Relaxed structures: Ru3Ir

In Ru3Ir, every Ru atom was replaced by Co, Ni or Mo. Each began in the structure of Ru3Ir, and the atoms and the lattice relaxed within its symmetry.

Ru3Ir (Pmm2), relaxed in PBEsol (GPAW):
{"group": "Pmm2", "cell": {"a": 2.699, "b": 4.271, "c": 4.679}, "sites": [["Ir", "1b", 0, 0.5, 0.6666], ["Ru", "1a", 0, 0, 0.3316], ["Ru", "1c", 0.5, 0, 0.8352], ["Ru", "1d", 0.5, 0.5, 0.1666]]}

Co3Ir (Pmm2), spin-polarized, relaxed in PBEsol (GPAW):
{"group": "Pmm2", "cell": {"a": 2.575, "b": 4.069, "c": 4.381}, "sites": [["Co", "1a", 0, 0, 0.3226], ["Co", "1c", 0.5, 0, 0.8376], ["Co", "1d", 0.5, 0.5, 0.1697], ["Ir", "1b", 0, 0.5, 0.6701]]}

Mo3Ir (Pmm2), unstable to distortion according to a learned potential, relaxed in PBEsol (GPAW):
{"group": "Pmm2", "cell": {"a": 2.706, "b": 4.538, "c": 4.88}, "sites": [["Ir", "1b", 0, 0.5, 0.6686], ["Mo", "1a", 0, 0, 0.3382], ["Mo", "1c", 0.5, 0, 0.8347], ["Mo", "1d", 0.5, 0.5, 0.1584]]}

Ni3Ir (Pmm2), held on the lattice of Ru3Ir, spin-polarized, relaxed in PBEsol (GPAW):
{"group": "Pmm2", "cell": {"a": 2.699, "b": 4.271, "c": 4.679}, "sites": [["Ir", "1b", 0, 0.5, 0.6658], ["Ni", "1a", 0, 0, 0.3381], ["Ni", "1c", 0.5, 0, 0.8333], ["Ni", "1d", 0.5, 0.5, 0.1628]]}
